Hf3Cr2Al3 (P63/mcm)

This crystal was derived from Ti3Nb2Al3 (P63/mcm; itself made from Hf3Nb2Ga3 by substitution) by replacing Ti by Hf, then replacing Nb by Cr.

Method
The geometry is from PBEsol (VASP, 500 eV cutoff) under symmetry constraints. Values from the machine-learned potential MACE-MPA-0 follow a separate relaxation.

Computing times, on virtual CPUs of a shared server
Method | k-points | One run
PBEsol (VASP) | 5×5×6 | 3.5 min on 2 CPUs
MACE-MPA-0 | n/a | under 1 s on 1 CPU
One run is the wall time to compute the 16-atom cell from scratch, at fixed geometry with those k-points, plus any analysis of its bands, orbitals and charges, which differs between methods.

The density of states is a broadened average over interpolated bands, and can be 20% or more from the value at the Fermi level itself. The properties listed below are for a state with no moment on Cr.

Structure
data_Hf3Cr2Al3
_symmetry_space_group_name_H-M 'P63/mcm'
_symmetry_Int_Tables_number 193
_cell_length_a 7.75
_cell_length_b 7.75
_cell_length_c 5.03
_cell_angle_alpha 90
_cell_angle_beta 90
_cell_angle_gamma 120
loop_
_atom_site_label
_atom_site_fract_x
_atom_site_fract_y
_atom_site_fract_z
Al1 0 0.4128 0.25
Hf1 0 0.2381 0.75
Cr1 0.3333 0.6667 0

Properties
Formation energy (eV/atom): PBEsol gives −0.195, MACE-MPA-0 gives −0.215
Volume per atom (Å³): PBEsol gives 16.35, MACE-MPA-0 gives 16.91
Bulk modulus (GPa): MACE-MPA-0 gives 122
Density of states within 0.4 eV of E_F (states/eV per atom): PBEsol gives 0.80

It has no band gap in PBEsol, and the states at the Fermi level are mainly Cr d and Hf d.

Stability
At 0 K, MACE-MPA-0 finds it unstable, with imaginary vibration at the zone centre (down to 66i cm⁻¹).